Monoclinic InCuP2O6 from first principles

The starting structure is that of ZnPS3 (C2/m), with S replaced by O and Zn replaced by equal parts of Cu and In in one ordered arrangement.

Method
We optimised the atoms and lattice with plane-wave PBE+D3(BJ) in VASP, keeping the symmetry. For comparison we relaxed it with the machine-learned potential MACE-MPA-0+D3(BJ).

Computing times, on virtual CPUs of a shared server
Method | k-points | One run
PBE+D3(BJ) (VASP) | 6×6×5 | 3.6 min on 2 CPUs
MACE-MPA-0+D3(BJ) | n/a | under 1 s on 1 CPU
One run is the wall time to compute the 10-atom cell from scratch, at fixed geometry with those k-points, plus any analysis of its bands, orbitals and charges, which differs between methods.

A machine-learned potential finds that this structure, once disturbed, distorts and gains at least 114 meV per atom. The formation energy's elemental references include orthorhombic P.

Structure
{"space_group": "C2 (No. 5)", "abc_angstrom": [5.185, 8.961, 5.583], "angles": [90, 103.39, 90], "sites": [["O", "4c", 0.2538, 0.1384, 0.2562], ["O", "4c", 0.1916, 0.0095, 0.717], ["O", "4c", 0.2242, 0.8471, 0.229], ["P", "4c", 0.0684, 0.0001, 0.194], ["Cu", "2a", 0, 0.3493, 0], ["In", "2a", 0, 0.6605, 0]]}

Properties
Property | Method and value
Band gap (eV) | PBE+D3(BJ) gives 0.53
Formation energy (eV/atom) | PBE+D3(BJ) gives −1.498, MACE-MPA-0+D3(BJ) gives −1.611
Volume per atom (Å³) | PBE+D3(BJ) gives 12.62, MACE-MPA-0+D3(BJ) gives 13.22
Harmonic-mean electron mass (m_e) | PBE+D3(BJ) gives 0.872

In PBE+D3(BJ) the gap is indirect; the valence edge is mainly Cu d; the conduction edge is mainly Cu d and In s. Local-orbital PBE+D3 in the program SIESTA disagrees on the band gap, giving 0.23 eV.

Stability
At 0 K, MACE-MPA-0+D3(BJ) finds it unstable, with imaginary vibration at the zone centre (down to 78i cm⁻¹).